Computed properties of BaCoAuP (P4/nmm)

The starting structure is a calculated one from the Alexandria database (agm005216349).

Quantum ESPRESSO relaxed the cell in PBEsol, with GBRV 1.5 ultrasoft PBEsol pseudopotentials, cutoffs of 40 Ry for the orbitals and 320 Ry for the density, and Gaussian smearing of 0.1 eV. That geometry also served for the hybrid HSE06 (VASP) and r2SCAN (VASP). A copy was also relaxed with the machine-learned potential SevenNet-l3i5.

Computing times, on virtual CPUs of a shared AMD EPYC server
Method | k-points | One run
PBEsol (Quantum ESPRESSO) | 10×10×3 | 2.1 min on 8 CPUs
r2SCAN (VASP) | 10×10×3 | not given
HSE06 (VASP) | 10×10×4 | not given
SevenNet-l3i5 | n/a | under 1 s on 1 CPU
PBEsol+DMFT (w2dynamics) | 10×10×4 | not given
One run is the wall time to compute the 8-atom cell from scratch, at fixed geometry with those k-points, plus any analysis of its bands, orbitals and charges, which differs between methods. HSE06 (VASP) takes its exact exchange from every second k-point along each axis. DMFT's k-points and times are for primitive cells, which can have fewer atoms, and one run covers its bands and all the iterations of its loop.

The formation energy's elemental references include orthorhombic P. HSE06 tends to make a metal's bands too wide and its moments too large, so a GGA is often nearer to measurement. The density of states is a broadened average over interpolated bands, and can be 20% or more from the value at the Fermi level itself. Bulk BaCoAuP was computed with parallel spins. At its relaxed geometry under PBEsol, the lower of two antiparallel starts ends within 15 meV per magnetic atom, so the true order is left open.

Property | Method and value
Formation energy (eV/atom) | PBEsol gives −0.739, SevenNet-l3i5 gives −0.653
Spin moment per atom (μB) | PBEsol gives 0.10, HSE06 gives 0.23, r2SCAN gives 0.14
Volume per atom (Å³) | PBEsol gives 20.62, SevenNet-l3i5 gives 21.78
Bulk modulus (GPa) | SevenNet-l3i5 gives 62
Density of states at E_F (states/eV per atom) | PBEsol gives 0.67, HSE06 gives 0.35, r2SCAN gives 0.55
Shear modulus (GPa) | SevenNet-l3i5 gives 24
Debye temperature from elasticity (K) | SevenNet-l3i5 gives 207
Highest phonon at Γ (cm⁻¹) | SevenNet-l3i5 gives 333

It has no band gap in PBEsol. It has none in HSE06 either. Dynamical mean-field theory (PBEsol+DMFT in w2dynamics; U = 7.3 eV and J = 0.88 eV on Co d; a static U of 2 eV on P p) describes the paramagnet at 600 K. Such results depend on U and J, and some true Mott insulators stay metals. The paramagnet is a Fermi liquid. It has a mass enhancement of 1.3 and no large unscreened d moment.

At 0 K, PBEsol in the program VASP finds no imaginary vibration at the zone centre.

Tetragonal, P4/nmm (No. 129, origin choice 1), with a = 3.806 Å, c = 11.387 Å
P 2c (0, 1/2, 0.0988)
Co 2a (0, 0, 0)
Ba 2c (1/2, 0, 0.2550)
Au 2b (0, 0, 1/2)